Relaxed structures: Pb3HfF10

In Pb3HfF10, every Pb atom was replaced by Ge, Sn or Ba. Each began in the structure of Pb3HfF10, and the atoms and the lattice relaxed within its symmetry.

Ba3HfF10 (Pmmm), held on the lattice of Pb3HfF10, relaxed in PBE (VASP):
{"group": "Pmmm", "cell": {"a": 3.822, "b": 6.923, "c": 7.67}, "sites": [["Ba", "1c", 0, 0, 0.5], ["Ba", "2t", 0.5, 0.5, 0.251], ["F", "1e", 0, 0.5, 0], ["F", "1g", 0, 0.5, 0.5], ["F", "2o", 0.5, 0.1637, 0], ["F", "2p", 0.5, 0.235, 0.5], ["F", "4u", 0, 0.1863, 0.2059], ["Hf", "1a", 0, 0, 0]]}
